Relaxed structures: BaPd2As2

In BaPd2As2, every Ba atom was replaced by Ca, Sr or La. Each began in the structure of BaPd2As2, and the atoms and the lattice relaxed within its symmetry.

BaPd2As2 (I4/mmm), relaxed in RPBE (GPAW):
{"group": "I4/mmm", "cell": {"a": 4.575, "c": 10.813}, "sites": [["As", "4e", 0, 0, 0.3671], ["Ba", "2a", 0, 0, 0], ["Pd", "4d", 0, 0.5, 0.25]]}

BaPd2As2 (I4/mmm), relaxed in rSCAN (VASP):
{"group": "I4/mmm", "cell": {"a": 4.491, "c": 10.588}, "sites": [["As", "4e", 0, 0, 0.3686], ["Ba", "2a", 0, 0, 0], ["Pd", "4d", 0, 0.5, 0.25]]}

BaPd2As2 (I4/mmm), relaxed in revPBE (SIESTA):
{"group": "I4/mmm", "cell": {"a": 4.594, "c": 10.71}, "sites": [["As", "4e", 0, 0, 0.37], ["Ba", "2a", 0, 0, 0], ["Pd", "4d", 0, 0.5, 0.25]]}

CaPd2As2 (I4/mmm), relaxed in RPBE (GPAW):
{"group": "I4/mmm", "cell": {"a": 4.409, "c": 10.343}, "sites": [["As", "4e", 0, 0, 0.3782], ["Ca", "2a", 0, 0, 0], ["Pd", "4d", 0, 0.5, 0.25]]}

CaPd2As2 (I4/mmm), relaxed in rSCAN (VASP):
{"group": "I4/mmm", "cell": {"a": 4.299, "c": 10.236}, "sites": [["As", "4e", 0, 0, 0.3803], ["Ca", "2a", 0, 0, 0], ["Pd", "4d", 0, 0.5, 0.25]]}

CaPd2As2 (I4/mmm), relaxed in revPBE (SIESTA):
{"group": "I4/mmm", "cell": {"a": 4.416, "c": 10.397}, "sites": [["As", "4e", 0, 0, 0.3782], ["Ca", "2a", 0, 0, 0], ["Pd", "4d", 0, 0.5, 0.25]]}

SrPd2As2 (I4/mmm), relaxed in RPBE (GPAW):
{"group": "I4/mmm", "cell": {"a": 4.494, "c": 10.469}, "sites": [["As", "4e", 0, 0, 0.3745], ["Pd", "4d", 0, 0.5, 0.25], ["Sr", "2a", 0, 0, 0]]}

SrPd2As2 (I4/mmm), relaxed in rSCAN (VASP):
{"group": "I4/mmm", "cell": {"a": 4.392, "c": 10.311}, "sites": [["As", "4e", 0, 0, 0.3765], ["Pd", "4d", 0, 0.5, 0.25], ["Sr", "2a", 0, 0, 0]]}

SrPd2As2 (I4/mmm), relaxed in revPBE (SIESTA):
{"group": "I4/mmm", "cell": {"a": 4.503, "c": 10.494}, "sites": [["As", "4e", 0, 0, 0.3748], ["Pd", "4d", 0, 0.5, 0.25], ["Sr", "2a", 0, 0, 0]]}

LaPd2As2 (I4/mmm), unstable to distortion according to a learned potential, relaxed in RPBE (GPAW):
{"group": "I4/mmm", "cell": {"a": 4.385, "c": 10.634}, "sites": [["As", "4e", 0, 0, 0.3796], ["La", "2a", 0, 0, 0], ["Pd", "4d", 0, 0.5, 0.25]]}

LaPd2As2 (I4/mmm), unstable to distortion according to a learned potential, relaxed in rSCAN (VASP):
{"group": "I4/mmm", "cell": {"a": 4.322, "c": 10.453}, "sites": [["As", "4e", 0, 0, 0.3798], ["La", "2a", 0, 0, 0], ["Pd", "4d", 0, 0.5, 0.25]]}

LaPd2As2 (I4/mmm), unstable to distortion according to a learned potential, relaxed in revPBE (SIESTA):
{"group": "I4/mmm", "cell": {"a": 4.408, "c": 10.621}, "sites": [["As", "4e", 0, 0, 0.3788], ["La", "2a", 0, 0, 0], ["Pd", "4d", 0, 0.5, 0.25]]}

CaPd2As2 (I4/mmm), held on the lattice of BaPd2As2, relaxed in r2SCAN (VASP):
{"group": "I4/mmm", "cell": {"a": 4.492, "c": 10.6}, "sites": [["As", "4e", 0, 0, 0.3736], ["Ca", "2a", 0, 0, 0], ["Pd", "4d", 0, 0.5, 0.25]]}

CaPd2As2 (I4/mmm), held on the lattice of BaPd2As2, relaxed in PBE (VASP):
{"group": "I4/mmm", "cell": {"a": 4.523, "c": 10.642}, "sites": [["As", "4e", 0, 0, 0.3726], ["Ca", "2a", 0, 0, 0], ["Pd", "4d", 0, 0.5, 0.25]]}

CaPd2As2 (I4/mmm), held on the lattice of BaPd2As2, relaxed in RPBE (GPAW):
{"group": "I4/mmm", "cell": {"a": 4.575, "c": 10.813}, "sites": [["As", "4e", 0, 0, 0.3723], ["Ca", "2a", 0, 0, 0], ["Pd", "4d", 0, 0.5, 0.25]]}

CaPd2As2 (I4/mmm), held on the lattice of BaPd2As2, relaxed in rSCAN (VASP):
{"group": "I4/mmm", "cell": {"a": 4.491, "c": 10.588}, "sites": [["As", "4e", 0, 0, 0.3738], ["Ca", "2a", 0, 0, 0], ["Pd", "4d", 0, 0.5, 0.25]]}

CaPd2As2 (I4/mmm), held on the lattice of BaPd2As2, relaxed in revPBE (SIESTA):
{"group": "I4/mmm", "cell": {"a": 4.594, "c": 10.712}, "sites": [["As", "4e", 0, 0, 0.3734], ["Ca", "2a", 0, 0, 0], ["Pd", "4d", 0, 0.5, 0.25]]}
